Relaxed structures: IrPt3Rh4

Hydrostatic pressure was applied to IrPt3Rh4. The atoms and the lattice relaxed at each pressure.

IrPt3Rh4 (R-3m), relaxed in LDA (VASP):
{"group": "R-3m", "cell": {"a": 5.407, "c": 13.214}, "sites": [["Ir", "3a", 0, 0, 0], ["Pt", "9e", 0, 0.5, 0], ["Rh", "3b", 0, 0, 0.5], ["Rh", "9d", 0, 0.5, 0.5]]}

IrPt3Rh4 (R-3m), relaxed in mBEEF (VASP):
{"group": "R-3m", "cell": {"a": 5.398, "c": 13.22}, "sites": [["Ir", "3a", 0, 0, 0], ["Pt", "9e", 0, 0.5, 0], ["Rh", "3b", 0, 0, 0.5], ["Rh", "9d", 0, 0.5, 0.5]]}

IrPt3Rh4 (R-3m), relaxed in HSE03 (our DFT code):
{"group": "R-3m", "cell": {"a": 5.441, "c": 13.296}, "sites": [["Ir", "3a", 0, 0, 0], ["Pt", "9e", 0, 0.5, 0], ["Rh", "3b", 0, 0, 0.5], ["Rh", "9d", 0, 0.5, 0.5]]}

IrPt3Rh4 (R-3m), relaxed in optB88-vdW (SIESTA):
{"group": "R-3m", "cell": {"a": 5.517, "c": 13.489}, "sites": [["Ir", "3a", 0, 0, 0], ["Pt", "9e", 0, 0.5, 0], ["Rh", "3b", 0, 0, 0.5], ["Rh", "9d", 0, 0.5, 0.5]]}

IrPt3Rh4 (R-3m), at 1.5 GPa, relaxed in r2SCAN (our DFT code):
{"group": "R-3m", "cell": {"a": 5.45, "c": 13.332}, "sites": [["Ir", "3a", 0, 0, 0], ["Pt", "9e", 0, 0.5, 0], ["Rh", "3b", 0, 0, 0.5], ["Rh", "9d", 0, 0.5, 0.5]]}

IrPt3Rh4 (R-3m), at 1.5 GPa, relaxed in PBEsol (our DFT code):
{"group": "R-3m", "cell": {"a": 5.423, "c": 13.259}, "sites": [["Ir", "3a", 0, 0, 0], ["Pt", "9e", 0, 0.5, 0], ["Rh", "3b", 0, 0, 0.5], ["Rh", "9d", 0, 0.5, 0.5]]}

IrPt3Rh4 (R-3m), at 1.5 GPa, relaxed in r2SCAN+SOC (our DFT code):
{"group": "R-3m", "cell": {"a": 5.452, "c": 13.333}, "sites": [["Ir", "3a", 0, 0, 0], ["Pt", "9e", 0, 0.5, 0], ["Rh", "3b", 0, 0, 0.5], ["Rh", "9d", 0, 0.5, 0.5]]}

IrPt3Rh4 (R-3m), at 1.5 GPa, relaxed in HSE03 (our DFT code):
{"group": "R-3m", "cell": {"a": 5.432, "c": 13.272}, "sites": [["Ir", "3a", 0, 0, 0], ["Pt", "9e", 0, 0.5, 0], ["Rh", "3b", 0, 0, 0.5], ["Rh", "9d", 0, 0.5, 0.5]]}

IrPt3Rh4 (R-3m), at 1.5 GPa, relaxed in HSE06 (our DFT code):
{"group": "R-3m", "cell": {"a": 5.428, "c": 13.258}, "sites": [["Ir", "3a", 0, 0, 0], ["Pt", "9e", 0, 0.5, 0], ["Rh", "3b", 0, 0, 0.5], ["Rh", "9d", 0, 0.5, 0.5]]}

IrPt3Rh4 (R-3m), at 1.5 GPa, relaxed in optB88-vdW (SIESTA):
{"group": "R-3m", "cell": {"a": 5.507, "c": 13.465}, "sites": [["Ir", "3a", 0, 0, 0], ["Pt", "9e", 0, 0.5, 0], ["Rh", "3b", 0, 0, 0.5], ["Rh", "9d", 0, 0.5, 0.5]]}

IrPt3Rh4 (R-3m), at 3 GPa, relaxed in r2SCAN (our DFT code):
{"group": "R-3m", "cell": {"a": 5.441, "c": 13.31}, "sites": [["Ir", "3a", 0, 0, 0], ["Pt", "9e", 0, 0.5, 0], ["Rh", "3b", 0, 0, 0.5], ["Rh", "9d", 0, 0.5, 0.5]]}

IrPt3Rh4 (R-3m), at 3 GPa, relaxed in PBEsol (our DFT code):
{"group": "R-3m", "cell": {"a": 5.415, "c": 13.238}, "sites": [["Ir", "3a", 0, 0, 0], ["Pt", "9e", 0, 0.5, 0], ["Rh", "3b", 0, 0, 0.5], ["Rh", "9d", 0, 0.5, 0.5]]}

IrPt3Rh4 (R-3m), at 3 GPa, relaxed in r2SCAN+SOC (our DFT code):
{"group": "R-3m", "cell": {"a": 5.443, "c": 13.311}, "sites": [["Ir", "3a", 0, 0, 0], ["Pt", "9e", 0, 0.5, 0], ["Rh", "3b", 0, 0, 0.5], ["Rh", "9d", 0, 0.5, 0.5]]}

IrPt3Rh4 (R-3m), at 3 GPa, relaxed in HSE03 (our DFT code):
{"group": "R-3m", "cell": {"a": 5.423, "c": 13.25}, "sites": [["Ir", "3a", 0, 0, 0], ["Pt", "9e", 0, 0.5, 0], ["Rh", "3b", 0, 0, 0.5], ["Rh", "9d", 0, 0.5, 0.5]]}

IrPt3Rh4 (R-3m), at 3 GPa, relaxed in HSE06 (our DFT code):
{"group": "R-3m", "cell": {"a": 5.419, "c": 13.236}, "sites": [["Ir", "3a", 0, 0, 0], ["Pt", "9e", 0, 0.5, 0], ["Rh", "3b", 0, 0, 0.5], ["Rh", "9d", 0, 0.5, 0.5]]}

IrPt3Rh4 (R-3m), at 3 GPa, relaxed in optB88-vdW (SIESTA):
{"group": "R-3m", "cell": {"a": 5.497, "c": 13.439}, "sites": [["Ir", "3a", 0, 0, 0], ["Pt", "9e", 0, 0.5, 0], ["Rh", "3b", 0, 0, 0.5], ["Rh", "9d", 0, 0.5, 0.5]]}

IrPt3Rh4 (R-3m), at 4.5 GPa, relaxed in r2SCAN (our DFT code):
{"group": "R-3m", "cell": {"a": 5.433, "c": 13.288}, "sites": [["Ir", "3a", 0, 0, 0], ["Pt", "9e", 0, 0.5, 0], ["Rh", "3b", 0, 0, 0.5], ["Rh", "9d", 0, 0.5, 0.5]]}

IrPt3Rh4 (R-3m), at 4.5 GPa, relaxed in PBEsol (our DFT code):
{"group": "R-3m", "cell": {"a": 5.406, "c": 13.218}, "sites": [["Ir", "3a", 0, 0, 0], ["Pt", "9e", 0, 0.5, 0], ["Rh", "3b", 0, 0, 0.5], ["Rh", "9d", 0, 0.5, 0.5]]}

IrPt3Rh4 (R-3m), at 4.5 GPa, relaxed in LDA (VASP):
{"group": "R-3m", "cell": {"a": 5.383, "c": 13.155}, "sites": [["Ir", "3a", 0, 0, 0], ["Pt", "9e", 0, 0.5, 0], ["Rh", "3b", 0, 0, 0.5], ["Rh", "9d", 0, 0.5, 0.5]]}

IrPt3Rh4 (R-3m), at 4.5 GPa, relaxed in mBEEF (VASP):
{"group": "R-3m", "cell": {"a": 5.372, "c": 13.157}, "sites": [["Ir", "3a", 0, 0, 0], ["Pt", "9e", 0, 0.5, 0], ["Rh", "3b", 0, 0, 0.5], ["Rh", "9d", 0, 0.5, 0.5]]}

IrPt3Rh4 (R-3m), at 4.5 GPa, relaxed in r2SCAN+SOC (our DFT code):
{"group": "R-3m", "cell": {"a": 5.434, "c": 13.289}, "sites": [["Ir", "3a", 0, 0, 0], ["Pt", "9e", 0, 0.5, 0], ["Rh", "3b", 0, 0, 0.5], ["Rh", "9d", 0, 0.5, 0.5]]}

IrPt3Rh4 (R-3m), at 4.5 GPa, relaxed in HSE03 (our DFT code):
{"group": "R-3m", "cell": {"a": 5.414, "c": 13.229}, "sites": [["Ir", "3a", 0, 0, 0], ["Pt", "9e", 0, 0.5, 0], ["Rh", "3b", 0, 0, 0.5], ["Rh", "9d", 0, 0.5, 0.5]]}

IrPt3Rh4 (R-3m), at 4.5 GPa, relaxed in HSE06 (our DFT code):
{"group": "R-3m", "cell": {"a": 5.411, "c": 13.215}, "sites": [["Ir", "3a", 0, 0, 0], ["Pt", "9e", 0, 0.5, 0], ["Rh", "3b", 0, 0, 0.5], ["Rh", "9d", 0, 0.5, 0.5]]}

IrPt3Rh4 (R-3m), at 4.5 GPa, relaxed in optB88-vdW (SIESTA):
{"group": "R-3m", "cell": {"a": 5.487, "c": 13.419}, "sites": [["Ir", "3a", 0, 0, 0], ["Pt", "9e", 0, 0.5, 0], ["Rh", "3b", 0, 0, 0.5], ["Rh", "9d", 0, 0.5, 0.5]]}
